Computed properties of Ni6Al5Si (Cmmm)

Ni6Al5Si was modelled from Co6Al5Si (Cmmm) by replacing Co by Ni.

Our DFT code relaxed the cell in PBEsol, with our DFT code's soft PAW datasets, plane waves to 420 eV, Gaussian smearing of 0.1 eV. A copy was also relaxed with the hybrid HSE06 (our DFT code), the machine-learned potential SevenNet-l3i5 and the hybrid HSEsol (our DFT code).

Computing times, on virtual CPUs of a shared Intel Xeon server
Method | k-points | One run
PBEsol (our DFT code) | 9×9×6 | 1.7 min on 1 CPU
TM (VASP) | 9×9×6 | not given
r2SCAN (our DFT code) | 9×9×6 | 69 s on 1 CPU
HSE06 (our DFT code) | 9×9×6 | 87 s on 12 CPUs
HSEsol (our DFT code) | 9×9×6 | 72 s on 12 CPUs
SevenNet-l3i5 | n/a | 1.2 s on 1 CPU
One run is the wall time to compute the 12-atom cell from scratch, at fixed geometry with those k-points, plus any analysis of its bands, orbitals and charges, which differs between methods.

The properties listed below are for a state with no moment on Ni. HSE06 tends to make a metal's bands too wide and its moments too large, so a GGA is often nearer to measurement. HSEsol tends to make a metal's bands too wide and its moments too large, so a GGA is often nearer to measurement. HSEsol is HSE06's screened hybrid on PBEsol in place of PBE. The density of states is a broadened average over interpolated bands, and can be 20% or more from the value at the Fermi level itself.

The crystal is orthorhombic (Cmmm). Its primitive cell in POSCAR format:
Ni6Al5Si
1.0
2.0074 -6.0324 0
2.0074 6.0324 0
0 0 5.7254
Al Si Ni
5 1 6
Direct
0.5 0.5 0
0.8322 0.1678 0
0.1678 0.8322 0
0.8302 0.1698 0.5
0.1698 0.8302 0.5
0.5 0.5 0.5
0 0 0.2629
0 0 0.7371
0.6605 0.3395 0.2555
0.3395 0.6605 0.7445
0.3395 0.6605 0.2555
0.6605 0.3395 0.7445

Formation energy (eV/atom): PBEsol gives −0.659, HSE06 gives −0.693, SevenNet-l3i5 gives −0.642
Volume per atom (Å³): PBEsol gives 11.56, HSE06 gives 11.58, SevenNet-l3i5 gives 11.88, HSEsol gives 11.33
Bulk modulus (GPa): PBEsol gives 178, SevenNet-l3i5 gives 169
Density of states within 0.4 eV of E_F (states/eV per atom): PBEsol gives 0.39, HSE06 gives 0.27, HSEsol gives 0.26
Shear modulus (GPa): PBEsol gives 76, SevenNet-l3i5 gives 37
Debye temperature from elasticity (K): PBEsol gives 517, SevenNet-l3i5 gives 366

It has no band gap in PBEsol. It has none in HSE06 or HSEsol either.

At 0 K, PBEsol finds no imaginary vibration at the zone centre.